CaMg2Ir (Cmcm)

The starting structure is a calculated one from the Open Quantum Materials Database.

Method
The geometry is from r2SCAN (VASP, 450 eV cutoff) under symmetry constraints. Values from PBEsol (VASP) and the machine-learned potential PET-OMAD-S follow a separate relaxation.

Computing times, on virtual CPUs of a shared Intel Xeon server
Method | k-points | One run
r2SCAN (VASP) | 10×10×5 | not given
r2SCAN (GPAW) | 10×10×5 | 5 min on 8 CPUs
PBEsol (VASP) | 10×10×5 | not given
SCAN+rVV10 (VASP) | 10×10×5 | not given
HSE06 (VASP) | 8×8×4 | not given
PET-OMAD-S | n/a | under 1 s on 1 CPU
One run is the wall time to compute the 8-atom cell from scratch, at fixed geometry with those k-points, plus any analysis of its bands, orbitals and charges, which differs between methods. HSE06 (VASP) takes its exact exchange from every second k-point along each axis.

The density of states is a broadened average over interpolated bands, and can be 20% or more from the value at the Fermi level itself. The k-mesh alone can make changes of about 3% in the density of states, so its trend here is hardly resolved.

Properties
Method | Formation energy (eV/atom) | Volume per atom (Å³) | Density of states at E_F (states/eV per atom)
r2SCAN | −0.388 | 22.04 | 0.38
PBEsol | −0.312 | 21.61 | 0.40
PET-OMAD-S | −0.305 | 21.56 | n/a

It has no band gap in r2SCAN. It has none in HSE06 either.

Stability
At 0 K, PET-OMAD-S finds almost no stiffness against one strain.

Structure
Orthorhombic, Cmcm (No. 63), with a = 4.243 Å, b = 10.383 Å, c = 8.003 Å
Mg 8f (0, 0.6632, 0.062)
Ca 4c (0, 0.0555, 3/4)
Ir 4c (0, 0.2344, 1/4)